Crystal record: AlLa2 (P4/mmm)

AlLa2 was built from MgLa2 (P4/mmm) by replacing Mg by Al.

The geometry is from r2SCAN (our DFT code, 500 eV cutoff) under symmetry constraints. Values from the hybrid HSE06 (our DFT code) follow a separate relaxation.

Computing times, on virtual CPUs of a shared AMD EPYC server
Method | k-points | One run
r2SCAN (our DFT code) | 11×11×3 | 45 s on 1 CPU
r2SCAN+D3(BJ) (our DFT code) | 11×11×3 | 28 s on 1 CPU
HSE06 (our DFT code) | 9×9×3 | 45 s on 4 CPUs
One run is the wall time to compute the 6-atom cell from scratch, at fixed geometry with those k-points, plus any analysis of its bands, orbitals and charges, which differs between methods.

The plasma energy is the unscreened one, from the bands' slopes on the Fermi surface, which was sampled on a fine grid of its own, and not on the k-mesh. It is not the plasmon's energy, which is shifted by transitions between bands. Among metals that have been measured, Drude fits to optical data mostly come within 10% of such values for simple and noble metals. They are up to about 40% lower for transition metals and their compounds, and lower still for strongly correlated ones. The mean over directions is a root mean square. The product ρλ of resistivity and mean free path follows from the Fermi surface alone, which was sampled on a fine grid of its own, and not on the k-mesh. It assumes one mean free path λ for all electrons, and gives neither ρ nor λ by itself. The smaller it is, the less resistivity a thin film's or wire's surfaces add. As a guide to real films it is rough: among metals that have been measured, fits to resistivity against thickness match it for some, and are larger for most, at times tenfold. The mean over directions is a harmonic one. HSE06 tends to make a metal's bands too wide and its moments too large, so a GGA is often nearer to measurement.

The crystal is tetragonal, P4/mmm (No. 123), with a = 3.746 Å, c = 13.212 Å. Its sites are Al 2h (1/2, 1/2, 0.1522); La 1a (0, 0, 0), 1d (1/2, 1/2, 1/2), 2g (0, 0, 0.2957).

Property | r2SCAN | HSE06
Formation energy (eV/atom) | −0.239 | −0.271
Volume per atom (Å³) | 30.91 | 31.34
Drude plasma energy (mean over directions), in eV | 3.12 | n/a
Resistivity times mean free path, ρλ (mean over directions), in 10⁻¹⁶ Ω m² | 20.4 | n/a

It has no band gap in r2SCAN, and the states at the Fermi level are mainly La d. It has none in HSE06 either. PBEsol in the program GPAW has no result, as it didn't converge within the allowed steps.

At 0 K, PBEsol in our DFT code finds an imaginary vibration in a supercell of 192 atoms, which may only come from too few k-points, though HSE06 finds no imaginary vibration at the zone centre.